Relaxed structures: Si4CSn2Ge

The Sn and Ge atoms of Si4CSn2Ge were arranged in different patterns on the sites that they share. All patterns used one cell of 16 atoms with 6 of these sites, and the atoms and the lattice relaxed.

Si4CSn2Ge (P1), Cm order with 100% unlike pairs, relaxed in r2SCAN:
16
Lattice="6.5615 -1.9428 0.0175 -1.1757 3.8848 6.5312 -1.175 -3.884 6.5308" pbc="T T T"
Sn 5.328 -1.941 2.091
Si 1.318 -0.001 2.509
Si 1.685 -1.943 3.948
Si 4.026 -1.943 4.2
Sn 5.143 -3.885 5.33
Sn 5.143 -0.001 5.33
C 0.764 -1.942 5.699
C 0.764 1.942 5.7
Si 1.102 -3.885 6.655
Si 1.101 0 6.655
Ge 3.403 -3.883 7.199
Ge 3.403 0.001 7.2
Sn 4.153 -1.941 8.622
Si 0.143 0 9.04
Si 0.509 -1.942 10.479
Si 2.851 -1.942 10.731

Si4CSn2Ge (P1), Cm order with 100% unlike pairs, relaxed in PBEsol:
16
Lattice="6.5774 -1.9265 0.0264 -1.1696 3.8521 6.4565 -1.1685 -3.8502 6.4556" pbc="T T T"
Sn 5.365 -1.926 2.084
Si 1.348 0 2.476
Si 1.685 -1.926 3.915
Si 4.022 -1.926 4.174
Sn 5.191 -3.851 5.28
Sn 5.19 0 5.28
C 0.78 -1.925 5.656
C 0.779 1.926 5.656
Si 1.091 -3.851 6.551
Si 1.091 0 6.551
Ge 3.396 -3.85 7.104
Ge 3.395 0.001 7.105
Sn 4.196 -1.925 8.54
Si 0.179 0.001 8.932
Si 0.516 -1.925 10.371
Si 2.853 -1.925 10.63

Si4CSn2Ge (P1), Cm order with 67% unlike pairs, relaxed in r2SCAN:
16
Lattice="6.5804 -1.935 0.0421 -1.1551 3.8689 6.5342 -1.1553 -3.8716 6.5357" pbc="T T T"
Ge 5.425 -1.936 2.269
Si 1.231 -0.001 2.48
Si 1.72 -1.935 3.891
Si 4.095 -1.935 4.153
Sn 5.2 -3.87 5.324
Sn 5.2 0 5.324
C 0.8 -1.935 5.642
C 0.8 1.935 5.641
Si 1.03 -3.873 6.622
Si 1.031 -0.003 6.621
Sn 3.467 -3.873 7.387
Sn 3.467 -0.003 7.387
Ge 4.27 -1.938 8.804
Si 0.076 -0.002 9.015
Si 0.565 -1.937 10.426
Si 2.939 -1.936 10.688

Si4CSn2Ge (P1), Cm order with 67% unlike pairs, relaxed in PBEsol:
16
Lattice="6.5894 -1.9169 0.0531 -1.1448 3.835 6.4689 -1.1452 -3.834 6.4682" pbc="T T T"
Ge 5.459 -1.918 2.279
Si 1.263 0.001 2.432
Si 1.726 -1.917 3.85
Si 4.089 -1.917 4.14
Sn 5.236 -3.834 5.301
Sn 5.236 0 5.301
C 0.82 -1.916 5.591
C 0.82 1.918 5.591
Si 1.027 -3.834 6.514
Si 1.027 0.001 6.514
Sn 3.449 -3.834 7.325
Sn 3.449 0.001 7.325
Ge 4.314 -1.917 8.748
Si 0.118 0.001 8.901
Si 0.581 -1.916 10.319
Si 2.944 -1.916 10.608

Si4CSn2Ge (P1), relaxed in PBEsol:
16
Lattice="7.3932 -2.6895 0.296 -1.4554 3.9237 5.7031 -0.574 -3.7624 5.7598" pbc="T T T"
Sn 6.778 -2.637 1.514
Si 1.682 -0.284 2.575
Si 4.908 -2.702 3.44
Si 2.559 -2.291 3.531
Sn 5.744 -0.656 4.89
Ge 0.055 -1.873 4.982
C 0.578 1.977 4.992
C 1.93 -2.614 5.262
Si 0.897 0.302 5.705
Si 2.009 -4.255 6.126
Sn 3.071 -1.032 6.438
Ge 4.381 -4.514 6.499
Si 0.152 -0.019 7.88
Sn 4.934 -2.63 8.415
Si 1.088 -1.791 9.171
Si 3.314 -1.014 9.828

Si4CSn2Ge (P1), Cm order with 33% unlike pairs, relaxed in r2SCAN:
16
Lattice="6.4761 -1.8567 0.0308 -1.1513 3.7142 6.8514 -1.1514 -3.7125 6.8505" pbc="T T T"
Sn 5.349 -1.855 2.425
Si 1.416 0 2.676
Si 1.688 -1.856 4.189
Si 4.05 -1.857 4.537
Ge 5.102 -3.714 5.537
Ge 5.102 -0.001 5.537
C 0.614 -1.856 5.867
C 0.614 1.857 5.867
Si 0.904 -3.713 6.868
Si 0.904 0.001 6.869
Sn 3.4 -3.711 7.431
Sn 3.4 0.002 7.432
Sn 4.197 -1.855 9.276
Si 0.264 0.001 9.527
Si 0.536 -1.855 11.04
Si 2.898 -1.856 11.388

Si4CSn2Ge (P1), Cm order with 33% unlike pairs, relaxed in PBEsol:
16
Lattice="6.4764 -1.827 0.0412 -1.1406 3.6533 6.8223 -1.1402 -3.6527 6.822" pbc="T T T"
Sn 5.379 -1.826 2.455
Si 1.464 0.001 2.641
Si 1.679 -1.826 4.181
Si 4.027 -1.829 4.541
Ge 5.127 -3.655 5.522
Ge 5.127 -0.002 5.522
C 0.625 -1.826 5.854
C 0.625 1.827 5.854
Si 0.894 -3.653 6.828
Si 0.894 0 6.828
Sn 3.392 -3.652 7.391
Sn 3.392 0.001 7.392
Sn 4.238 -1.825 9.277
Si 0.323 0.001 9.463
Si 0.539 -1.826 11.003
Si 2.887 -1.828 11.364
